Relaxed structures: V2GaC

In V2GaC, one V atom in 16 was replaced by Cr or Fe. All runs used one cell of 32 atoms, in which the atoms and the lattice relaxed.

Cr substituting for V in V2GaC (P63/mmc), 1 in 16, relaxed in r2SCAN:
{"group": "P3m1", "cell": {"a": 5.832, "c": 12.73}, "sites": [["C", "1b", "1/3", "2/3", 0.5005], ["C", "1b", "1/3", "2/3", 0.9995], ["C", "3d", 0.3331, 0.1666, 0.5014], ["C", "3d", 0.3339, 0.1669, 0.9997], ["Cr", "1a", 0, 0, 0.5833], ["Ga", "1a", 0, 0, 0.2502], ["Ga", "1c", "2/3", "1/3", 0.75], ["Ga", "3d", 0, 0.5, 0.2505], ["Ga", "3d", 0.1638, 0.3276, 0.7485], ["V", "1a", 0, 0, 0.9149], ["V", "1c", "2/3", "1/3", 0.0857], ["V", "1c", "2/3", "1/3", 0.4147], ["V", "3d", 0.0003, 0.5001, 0.9129], ["V", "3d", 0.0006, 0.5003, 0.5866], ["V", "3d", 0.1665, 0.333, 0.4149], ["V", "3d", 0.1669, 0.3338, 0.0859]]}

Cr substituting for V in V2GaC (P63/mmc), 1 in 16, relaxed in PBEsol:
{"group": "P3m1", "cell": {"a": 5.798, "c": 12.671}, "sites": [["C", "1b", "1/3", "2/3", 0.5005], ["C", "1b", "1/3", "2/3", 0.9995], ["C", "3d", 0.3328, 0.1664, 0.5014], ["C", "3d", 0.3339, 0.1669, 0.9997], ["Cr", "1a", 0, 0, 0.5833], ["Ga", "1a", 0, 0, 0.2502], ["Ga", "1c", "2/3", "1/3", 0.7499], ["Ga", "3d", 0.164, 0.328, 0.7485], ["Ga", "3d", 0.5, 0.0001, 0.2505], ["V", "1a", 0, 0, 0.9149], ["V", "1c", "2/3", "1/3", 0.0856], ["V", "1c", "2/3", "1/3", 0.4148], ["V", "3d", 0.0003, 0.5001, 0.9131], ["V", "3d", 0.0006, 0.5003, 0.5866], ["V", "3d", 0.1666, 0.3331, 0.4149], ["V", "3d", 0.1668, 0.3337, 0.0858]]}

Cr substituting for V in V2GaC (P63/mmc), 1 in 16, relaxed in r2SCAN+rVV10:
{"group": "P3m1", "cell": {"a": 5.816, "c": 12.704}, "sites": [["C", "1b", "1/3", "2/3", 0.5004], ["C", "1b", "1/3", "2/3", 0.9995], ["C", "3d", 0.3331, 0.1665, 0.5014], ["C", "3d", 0.3339, 0.167, 0.9997], ["Cr", "1a", 0, 0, 0.5837], ["Ga", "1a", 0, 0, 0.2502], ["Ga", "1c", "2/3", "1/3", 0.75], ["Ga", "3d", 0, 0.5, 0.2505], ["Ga", "3d", 0.1638, 0.3276, 0.7485], ["V", "1a", 0, 0, 0.9146], ["V", "1c", "2/3", "1/3", 0.086], ["V", "1c", "2/3", "1/3", 0.4144], ["V", "3d", 0.0003, 0.5001, 0.9125], ["V", "3d", 0.0006, 0.5003, 0.5869], ["V", "3d", 0.1665, 0.3329, 0.4146], ["V", "3d", 0.1669, 0.3338, 0.0863]]}

Fe substituting for V in V2GaC (P63/mmc), 1 in 16, spin-polarized, relaxed in r2SCAN:
{"group": "P3m1", "cell": {"a": 5.84, "c": 12.736}, "sites": [["C", "1b", "1/3", "2/3", 0.5014], ["C", "1b", "1/3", "2/3", 0.9996], ["C", "3d", 0.3338, 0.1669, 0.9998], ["C", "3d", 0.3375, 0.1688, 0.5003], ["Fe", "1a", 0, 0, 0.5856], ["Ga", "1a", 0, 0, 0.2502], ["Ga", "1c", "2/3", "1/3", 0.7495], ["Ga", "3d", 0.0024, 0.5012, 0.2504], ["Ga", "3d", 0.164, 0.328, 0.749], ["V", "1a", 0, 0, 0.9145], ["V", "1c", "2/3", "1/3", 0.0863], ["V", "1c", "2/3", "1/3", 0.4122], ["V", "3d", 0.166, 0.332, 0.4156], ["V", "3d", 0.1667, 0.3333, 0.0857], ["V", "3d", 0.5001, 0.0002, 0.9133], ["V", "3d", 0.5003, 0.0007, 0.5862]]}

Fe substituting for V in V2GaC (P63/mmc), 1 in 16, spin-polarized, relaxed in PBEsol:
{"group": "P3m1", "cell": {"a": 5.798, "c": 12.643}, "sites": [["C", "1b", "1/3", "2/3", 0.5013], ["C", "1b", "1/3", "2/3", 0.9992], ["C", "3d", 0.3343, 0.1671, 0.9994], ["C", "3d", 0.3355, 0.1678, 0.5018], ["Fe", "1a", 0, 0, 0.5817], ["Ga", "1a", 0, 0, 0.2504], ["Ga", "1c", "2/3", "1/3", 0.7493], ["Ga", "3d", 0.0009, 0.5004, 0.2508], ["Ga", "3d", 0.1616, 0.3233, 0.7477], ["V", "1a", 0, 0, 0.9152], ["V", "1c", "2/3", "1/3", 0.0857], ["V", "1c", "2/3", "1/3", 0.4141], ["V", "3d", 0.0002, 0.5001, 0.9123], ["V", "3d", 0.0016, 0.5008, 0.5874], ["V", "3d", 0.1664, 0.3328, 0.4159], ["V", "3d", 0.1668, 0.3336, 0.0857]]}

Fe substituting for V in V2GaC (P63/mmc), 1 in 16, spin-polarized, relaxed in r2SCAN+rVV10:
{"group": "P3m1", "cell": {"a": 5.823, "c": 12.708}, "sites": [["C", "1b", "1/3", "2/3", 0.5014], ["C", "1b", "1/3", "2/3", 0.9996], ["C", "3d", 0.3339, 0.1669, 0.9997], ["C", "3d", 0.3373, 0.1686, 0.5004], ["Fe", "1a", 0, 0, 0.5859], ["Ga", "1a", 0, 0, 0.2503], ["Ga", "1c", "2/3", "1/3", 0.7495], ["Ga", "3d", 0.0022, 0.5011, 0.2504], ["Ga", "3d", 0.1639, 0.3279, 0.749], ["V", "1a", 0, 0, 0.9141], ["V", "1c", "2/3", "1/3", 0.0866], ["V", "1c", "2/3", "1/3", 0.412], ["V", "3d", 0.166, 0.3321, 0.4153], ["V", "3d", 0.1666, 0.3332, 0.086], ["V", "3d", 0.5, 0.0001, 0.9129], ["V", "3d", 0.5003, 0.0006, 0.5866]]}
